Relaxed structures: ScTi4AlN2

In ScTi4AlN2, every Ti atom was replaced by Fe or Hf. Each began in the structure of ScTi4AlN2, and the atoms and the lattice relaxed within its symmetry.

ScFe4AlN2 (P-6m2), held on the lattice of ScTi4AlN2, spin-polarized, relaxed in PBEsol (VASP):
{"group": "P-6m2", "cell": {"a": 2.997, "c": 14.146}, "sites": [["Al", "1b", 0, 0, 0.5], ["Fe", "2g", 0, 0, 0.2183], ["Fe", "2h", "1/3", "2/3", 0.3504], ["N", "2i", "2/3", "1/3", 0.2666], ["Sc", "1c", "1/3", "2/3", 0]]}
